Crystal record: ZnSiO3 (C2/m)

The starting structure is that of Ga2O3 (C2/m), with Ga replaced by equal parts of Zn and Si in one ordered arrangement.

Method
The geometry is from PBE (VASP, 520 eV cutoff) under symmetry constraints. Single-point runs followed with the hybrid HSE06@PBE (GPAW). Values from the machine-learned potential MACE-MPA-0 follow a separate relaxation.

Computing times, on virtual CPUs of a shared server
Method | k-points | One run
PBE (VASP) | 9×5×9 | not given
LAK (VASP) | 9×5×9 | not given
HSE06@PBE (GPAW) | 5×3×5 | 11 min on 4 CPUs
MACE-MPA-0 | n/a | under 1 s on 1 CPU
One run is the wall time to compute the 10-atom cell from scratch, at fixed geometry with those k-points, plus any analysis of its bands, orbitals and charges, which differs between methods.

Structure
The crystal is monoclinic (C2/m). Its primitive cell in POSCAR format:
ZnSiO3
1.0
2.8555 0 0
0 -1.5791 -5.5993
-1.4277 6.1535 0
O Si Zn
6 2 2
Direct
0.4764 0.7261 0.9529
0.5236 0.2739 0.0471
0.8167 0.4415 0.6334
0.1833 0.5585 0.3666
0.1712 0.1345 0.3424
0.8288 0.8655 0.6576
0.3371 0.6837 0.6741
0.6629 0.3163 0.3259
0.915 0.211 0.8299
0.085 0.789 0.1701

Zn has 4 O at 1.92 to 2.04 Å; Si has 6 O at 1.67 to 1.97 Å.

Properties
Property | PBE | HSE06@PBE | MACE-MPA-0
Band gap (eV) | 2.65 | 4.53 | n/a
Formation energy (eV/atom) | −2.055 | n/a | −2.202
Volume per atom (Å³) | 9.84 | n/a | 9.89
Bulk modulus (GPa) | 165 | n/a | 165
Harmonic-mean electron mass (m_e) | 0.314 | n/a | n/a
Shear modulus (GPa) | 60 | n/a | 54

In PBE the gap is direct; the valence edge is mainly O p and Zn d; the conduction edge is mainly O s, Zn s and Si s. The force field rigid-ion Morse disagrees on the volume per atom, giving 10.79 Å³.

Stability
At 0 K, PBE finds no imaginary vibration at the zone centre.